Relaxed structures: GaAlAs2

Hydrostatic pressure was applied to GaAlAs2. The atoms and the lattice relaxed at each pressure.

GaAlAs2 (P3m1), at 0.5 GPa, relaxed in PBE (VASP):
{"group": "P3m1", "cell": {"a": 4.038, "c": 13.286}, "sites": [["Al", "1a", 0, 0, 0.5002], ["Al", "1b", "1/3", "2/3", 0.7495], ["As", "1a", 0, 0, 0.1875], ["As", "1a", 0, 0, 0.6872], ["As", "1b", "1/3", "2/3", 0.4382], ["As", "1b", "1/3", "2/3", 0.9365], ["Ga", "1a", 0, 0, 0.0002], ["Ga", "1b", "1/3", "2/3", 0.2508]]}

GaAlAs2 (P3m1), at 1 GPa, relaxed in PBE (VASP):
{"group": "P3m1", "cell": {"a": 4.028, "c": 13.254}, "sites": [["Al", "1a", 0, 0, 0.5002], ["Al", "1b", "1/3", "2/3", 0.7495], ["As", "1a", 0, 0, 0.1875], ["As", "1a", 0, 0, 0.6872], ["As", "1b", "1/3", "2/3", 0.4382], ["As", "1b", "1/3", "2/3", 0.9365], ["Ga", "1a", 0, 0, 0.0002], ["Ga", "1b", "1/3", "2/3", 0.2508]]}

GaAlAs2 (P3m1), at 1.5 GPa, relaxed in PBE (VASP):
{"group": "P3m1", "cell": {"a": 4.019, "c": 13.223}, "sites": [["Al", "1a", 0, 0, 0.5002], ["Al", "1b", "1/3", "2/3", 0.7495], ["As", "1a", 0, 0, 0.1875], ["As", "1a", 0, 0, 0.6871], ["As", "1b", "1/3", "2/3", 0.4382], ["As", "1b", "1/3", "2/3", 0.9365], ["Ga", "1a", 0, 0, 0.0002], ["Ga", "1b", "1/3", "2/3", 0.2508]]}

GaAlAs2 (P3m1), at 2 GPa, relaxed in PBE (VASP):
{"group": "P3m1", "cell": {"a": 4.009, "c": 13.193}, "sites": [["Al", "1a", 0, 0, 0.5002], ["Al", "1b", "1/3", "2/3", 0.7495], ["As", "1a", 0, 0, 0.1875], ["As", "1a", 0, 0, 0.6871], ["As", "1b", "1/3", "2/3", 0.4381], ["As", "1b", "1/3", "2/3", 0.9365], ["Ga", "1a", 0, 0, 0.0003], ["Ga", "1b", "1/3", "2/3", 0.2507]]}
